Relaxed structures: InGa2B2Sb5

In InGa2B2Sb5, every Sb atom was replaced by P, As or Bi. Each began in the structure of InGa2B2Sb5, and the atoms and the lattice relaxed within its symmetry.

InGa2B2Sb5 (R3m), relaxed in BEEF-vdW (VASP):
{"group": "R3m", "cell": {"a": 4.193, "c": 52.821}, "sites": [["B", "3a", 0, 0, 0.8008], ["B", "3a", 0, 0, 0.9978], ["Ga", "3a", 0, 0, 0.1982], ["Ga", "3a", 0, 0, 0.6015], ["In", "3a", 0, 0, 0.3983], ["Sb", "3a", 0, 0, 0.1471], ["Sb", "3a", 0, 0, 0.3441], ["Sb", "3a", 0, 0, 0.5508], ["Sb", "3a", 0, 0, 0.7573], ["Sb", "3a", 0, 0, 0.9541]]}

InGa2B2Sb5 (R3m), relaxed in r2SCAN+SOC (our DFT code):
{"group": "R3m", "cell": {"a": 4.138, "c": 51.801}, "sites": [["B", "3a", 0, 0, 0.8008], ["B", "3a", 0, 0, 0.9978], ["Ga", "3a", 0, 0, 0.1983], ["Ga", "3a", 0, 0, 0.6014], ["In", "3a", 0, 0, 0.3986], ["Sb", "3a", 0, 0, 0.1473], ["Sb", "3a", 0, 0, 0.3444], ["Sb", "3a", 0, 0, 0.5507], ["Sb", "3a", 0, 0, 0.7569], ["Sb", "3a", 0, 0, 0.9537]]}

InGa2B2Sb5 (R3m), relaxed in HSE06 (our DFT code):
{"group": "R3m", "cell": {"a": 4.126, "c": 51.755}, "sites": [["B", "3a", 0, 0, 0.002], ["B", "3a", 0, 0, 0.1993], ["Ga", "3a", 0, 0, 0.3985], ["Ga", "3a", 0, 0, 0.8019], ["In", "3a", 0, 0, 0.6014], ["Sb", "3a", 0, 0, 0.046], ["Sb", "3a", 0, 0, 0.2432], ["Sb", "3a", 0, 0, 0.4493], ["Sb", "3a", 0, 0, 0.6556], ["Sb", "3a", 0, 0, 0.853]]}

InGa2B2Sb5 (R3m), relaxed in HSE12s (our DFT code):
{"group": "R3m", "cell": {"a": 4.125, "c": 51.716}, "sites": [["B", "3a", 0, 0, 0.002], ["B", "3a", 0, 0, 0.1993], ["Ga", "3a", 0, 0, 0.3985], ["Ga", "3a", 0, 0, 0.8018], ["In", "3a", 0, 0, 0.6014], ["Sb", "3a", 0, 0, 0.046], ["Sb", "3a", 0, 0, 0.2432], ["Sb", "3a", 0, 0, 0.4493], ["Sb", "3a", 0, 0, 0.6556], ["Sb", "3a", 0, 0, 0.853]]}

InGa2B2P5 (R3m), relaxed in BEEF-vdW (VASP):
{"group": "R3m", "cell": {"a": 3.689, "c": 46.307}, "sites": [["B", "3a", 0, 0, 0.003], ["B", "3a", 0, 0, 0.1997], ["Ga", "3a", 0, 0, 0.3983], ["Ga", "3a", 0, 0, 0.802], ["In", "3a", 0, 0, 0.6012], ["P", "3a", 0, 0, 0.0453], ["P", "3a", 0, 0, 0.2418], ["P", "3a", 0, 0, 0.4491], ["P", "3a", 0, 0, 0.6565], ["P", "3a", 0, 0, 0.8532]]}

InGa2B2P5 (R3m), relaxed in r2SCAN+SOC (our DFT code):
{"group": "R3m", "cell": {"a": 3.658, "c": 45.899}, "sites": [["B", "3a", 0, 0, 0.8005], ["B", "3a", 0, 0, 0.997], ["Ga", "3a", 0, 0, 0.1981], ["Ga", "3a", 0, 0, 0.6016], ["In", "3a", 0, 0, 0.3988], ["P", "3a", 0, 0, 0.1471], ["P", "3a", 0, 0, 0.3437], ["P", "3a", 0, 0, 0.5509], ["P", "3a", 0, 0, 0.758], ["P", "3a", 0, 0, 0.9544]]}

InGa2B2P5 (R3m), relaxed in HSE12s (our DFT code):
{"group": "R3m", "cell": {"a": 3.649, "c": 45.877}, "sites": [["B", "3a", 0, 0, 0.0027], ["B", "3a", 0, 0, 0.1997], ["Ga", "3a", 0, 0, 0.3983], ["Ga", "3a", 0, 0, 0.8021], ["In", "3a", 0, 0, 0.6012], ["P", "3a", 0, 0, 0.0453], ["P", "3a", 0, 0, 0.2421], ["P", "3a", 0, 0, 0.4491], ["P", "3a", 0, 0, 0.6562], ["P", "3a", 0, 0, 0.8533]]}

InGa2B2As5 (R3m), relaxed in BEEF-vdW (VASP):
{"group": "R3m", "cell": {"a": 3.881, "c": 48.536}, "sites": [["As", "3a", 0, 0, 0.1469], ["As", "3a", 0, 0, 0.3437], ["As", "3a", 0, 0, 0.5508], ["As", "3a", 0, 0, 0.7577], ["As", "3a", 0, 0, 0.9543], ["B", "3a", 0, 0, 0.8006], ["B", "3a", 0, 0, 0.9973], ["Ga", "3a", 0, 0, 0.1983], ["Ga", "3a", 0, 0, 0.6017], ["In", "3a", 0, 0, 0.3987]]}

InGa2B2As5 (R3m), relaxed in r2SCAN+SOC (our DFT code):
{"group": "R3m", "cell": {"a": 3.821, "c": 47.77}, "sites": [["As", "3a", 0, 0, 0.046], ["As", "3a", 0, 0, 0.2425], ["As", "3a", 0, 0, 0.4491], ["As", "3a", 0, 0, 0.6561], ["As", "3a", 0, 0, 0.8528], ["B", "3a", 0, 0, 0.0027], ["B", "3a", 0, 0, 0.1995], ["Ga", "3a", 0, 0, 0.3984], ["Ga", "3a", 0, 0, 0.8016], ["In", "3a", 0, 0, 0.6013]]}

InGa2B2As5 (R3m), relaxed in HSE06 (our DFT code):
{"group": "R3m", "cell": {"a": 3.815, "c": 47.818}, "sites": [["As", "3a", 0, 0, 0.0457], ["As", "3a", 0, 0, 0.2426], ["As", "3a", 0, 0, 0.4491], ["As", "3a", 0, 0, 0.656], ["As", "3a", 0, 0, 0.8531], ["B", "3a", 0, 0, 0.0025], ["B", "3a", 0, 0, 0.1997], ["Ga", "3a", 0, 0, 0.3983], ["Ga", "3a", 0, 0, 0.8018], ["In", "3a", 0, 0, 0.6012]]}

InGa2B2As5 (R3m), relaxed in HSE12s (our DFT code):
{"group": "R3m", "cell": {"a": 3.811, "c": 47.762}, "sites": [["As", "3a", 0, 0, 0.0457], ["As", "3a", 0, 0, 0.2426], ["As", "3a", 0, 0, 0.4491], ["As", "3a", 0, 0, 0.6559], ["As", "3a", 0, 0, 0.8531], ["B", "3a", 0, 0, 0.0025], ["B", "3a", 0, 0, 0.1997], ["Ga", "3a", 0, 0, 0.3983], ["Ga", "3a", 0, 0, 0.8018], ["In", "3a", 0, 0, 0.6012]]}

InGa2B2Bi5 (R3m), relaxed in BEEF-vdW (VASP):
{"group": "R3m", "cell": {"a": 4.355, "c": 55.641}, "sites": [["B", "3a", 0, 0, 0.8008], ["B", "3a", 0, 0, 0.9978], ["Bi", "3a", 0, 0, 0.1472], ["Bi", "3a", 0, 0, 0.3439], ["Bi", "3a", 0, 0, 0.551], ["Bi", "3a", 0, 0, 0.7577], ["Bi", "3a", 0, 0, 0.9546], ["Ga", "3a", 0, 0, 0.1979], ["Ga", "3a", 0, 0, 0.6012], ["In", "3a", 0, 0, 0.3978]]}

InGa2B2Bi5 (R3m), relaxed in r2SCAN+SOC (our DFT code):
{"group": "R3m", "cell": {"a": 4.293, "c": 54.366}, "sites": [["B", "3a", 0, 0, 0.0021], ["B", "3a", 0, 0, 0.199], ["Bi", "3a", 0, 0, 0.0461], ["Bi", "3a", 0, 0, 0.2427], ["Bi", "3a", 0, 0, 0.4492], ["Bi", "3a", 0, 0, 0.6558], ["Bi", "3a", 0, 0, 0.8526], ["Ga", "3a", 0, 0, 0.3988], ["Ga", "3a", 0, 0, 0.8018], ["In", "3a", 0, 0, 0.6019]]}

InGa2B2Bi5 (R3m), relaxed in HSE06 (our DFT code):
{"group": "R3m", "cell": {"a": 4.269, "c": 54.022}, "sites": [["B", "3a", 0, 0, 0.8008], ["B", "3a", 0, 0, 0.9978], ["Bi", "3a", 0, 0, 0.1474], ["Bi", "3a", 0, 0, 0.3442], ["Bi", "3a", 0, 0, 0.5509], ["Bi", "3a", 0, 0, 0.7572], ["Bi", "3a", 0, 0, 0.954], ["Ga", "3a", 0, 0, 0.1983], ["Ga", "3a", 0, 0, 0.6014], ["In", "3a", 0, 0, 0.398]]}

InGa2B2Bi5 (R3m), relaxed in HSE12s (our DFT code):
{"group": "R3m", "cell": {"a": 4.269, "c": 53.925}, "sites": [["B", "3a", 0, 0, 0.0021], ["B", "3a", 0, 0, 0.1993], ["Bi", "3a", 0, 0, 0.0461], ["Bi", "3a", 0, 0, 0.2429], ["Bi", "3a", 0, 0, 0.4491], ["Bi", "3a", 0, 0, 0.6557], ["Bi", "3a", 0, 0, 0.8526], ["Ga", "3a", 0, 0, 0.3986], ["Ga", "3a", 0, 0, 0.8016], ["In", "3a", 0, 0, 0.6019]]}

InGa2B2Bi5 (R3m), held on the lattice of InGa2B2Sb5, relaxed in BEEF-vdW (VASP):
{"group": "R3m", "cell": {"a": 4.192, "c": 52.834}, "sites": [["B", "3a", 0, 0, 0.0015], ["B", "3a", 0, 0, 0.1984], ["Bi", "3a", 0, 0, 0.0457], ["Bi", "3a", 0, 0, 0.2424], ["Bi", "3a", 0, 0, 0.4491], ["Bi", "3a", 0, 0, 0.6563], ["Bi", "3a", 0, 0, 0.8528], ["Ga", "3a", 0, 0, 0.3989], ["Ga", "3a", 0, 0, 0.8022], ["In", "3a", 0, 0, 0.6027]]}

InGa2B2Bi5 (R3m), held on the lattice of InGa2B2Sb5, relaxed in r2SCAN+SOC (our DFT code):
{"group": "R3m", "cell": {"a": 4.138, "c": 51.797}, "sites": [["B", "3a", 0, 0, 0.0015], ["B", "3a", 0, 0, 0.1982], ["Bi", "3a", 0, 0, 0.0463], ["Bi", "3a", 0, 0, 0.2427], ["Bi", "3a", 0, 0, 0.4493], ["Bi", "3a", 0, 0, 0.6561], ["Bi", "3a", 0, 0, 0.8526], ["Ga", "3a", 0, 0, 0.3989], ["Ga", "3a", 0, 0, 0.8019], ["In", "3a", 0, 0, 0.6024]]}

InGa2B2Bi5 (R3m), held on the lattice of InGa2B2Sb5, relaxed in HSE06 (our DFT code):
{"group": "R3m", "cell": {"a": 4.126, "c": 51.755}, "sites": [["B", "3a", 0, 0, 0.8015], ["B", "3a", 0, 0, 0.9984], ["Bi", "3a", 0, 0, 0.1473], ["Bi", "3a", 0, 0, 0.344], ["Bi", "3a", 0, 0, 0.5508], ["Bi", "3a", 0, 0, 0.7572], ["Bi", "3a", 0, 0, 0.9539], ["Ga", "3a", 0, 0, 0.1981], ["Ga", "3a", 0, 0, 0.6012], ["In", "3a", 0, 0, 0.3976]]}

InGa2B2Bi5 (R3m), held on the lattice of InGa2B2Sb5, relaxed in HSE12s (our DFT code):
{"group": "R3m", "cell": {"a": 4.124, "c": 51.721}, "sites": [["B", "3a", 0, 0, 0.8014], ["B", "3a", 0, 0, 0.9984], ["Bi", "3a", 0, 0, 0.1473], ["Bi", "3a", 0, 0, 0.3441], ["Bi", "3a", 0, 0, 0.5508], ["Bi", "3a", 0, 0, 0.7571], ["Bi", "3a", 0, 0, 0.9539], ["Ga", "3a", 0, 0, 0.1981], ["Ga", "3a", 0, 0, 0.6012], ["In", "3a", 0, 0, 0.3977]]}
